La3AlO (P4/mmm)

This crystal was derived from La3GaO (P4/mmm) by replacing Ga by Al.

Structure relaxed by r2SCAN in our DFT code. Relaxed separately: the hybrid HSE06 (our DFT code).

Computing times, on virtual CPUs of a shared AMD EPYC server
Method | k-points | One run
r2SCAN (our DFT code) | 11×11×5 | 40 s on 1 CPU
r2SCAN (VASP) | 11×11×5 | not given
SCAN+rVV10 (VASP) | 11×11×5 | not given
LAK (VASP) | 11×11×5 | not given
HSE06 (our DFT code) | 9×9×4 | 72 s on 4 CPUs
One run is the wall time to compute the 5-atom cell from scratch, at fixed geometry with those k-points, plus any analysis of its bands, orbitals and charges, which differs between methods.

The plasma energy is the unscreened one, from the bands' slopes on the Fermi surface, which was sampled on a fine grid of its own, and not on the k-mesh. It is not the plasmon's energy, which is shifted by transitions between bands. Among metals that have been measured, Drude fits to optical data mostly come within 10% of such values for simple and noble metals. They are up to about 40% lower for transition metals and their compounds, and lower still for strongly correlated ones. The mean over directions is a root mean square. The product ρλ of resistivity and mean free path follows from the Fermi surface alone, which was sampled on a fine grid of its own, and not on the k-mesh. It assumes one mean free path λ for all electrons, and gives neither ρ nor λ by itself. The smaller it is, the less resistivity a thin film's or wire's surfaces add. As a guide to real films it is rough: among metals that have been measured, fits to resistivity against thickness match it for some, and are larger for most, at times tenfold. The mean over directions is a harmonic one, and can be far from the value in any one direction: here the values in the basal plane and along c differ by a factor of up to 1.6. HSE06 tends to make a metal's bands too wide and its moments too large, so a GGA is often nearer to measurement.

The crystal is tetragonal (P4/mmm). Its primitive cell in extended XYZ format, in Å:
5
Lattice="3.7515 0 0 0 3.7515 0 0 0 8.8743" pbc="T T T"
O 1.876 1.876 0
Al 0 0 4.437
La 0 0 0
La 1.876 1.876 2.462
La 1.876 1.876 6.412

Property | r2SCAN | HSE06
Formation energy (eV/atom) | −1.327 | −1.264
Volume per atom (Å³) | 24.98 | 24.96
Drude plasma energy (mean over directions), in eV | 4.07 | n/a
Resistivity times mean free path, ρλ (mean over directions), in 10⁻¹⁶ Ω m² | 14.2 | n/a

It has no band gap in r2SCAN, and the states at the Fermi level are mainly La d. It has none in HSE06 either.

A sample of this composition has been made, with a cell that fits Pm-3m (Kirchner, 2006).

At 0 K, PBEsol in our DFT code finds an imaginary vibration in a supercell of 160 atoms, which may only come from too few k-points, though HSE06 finds no imaginary vibration at the zone centre.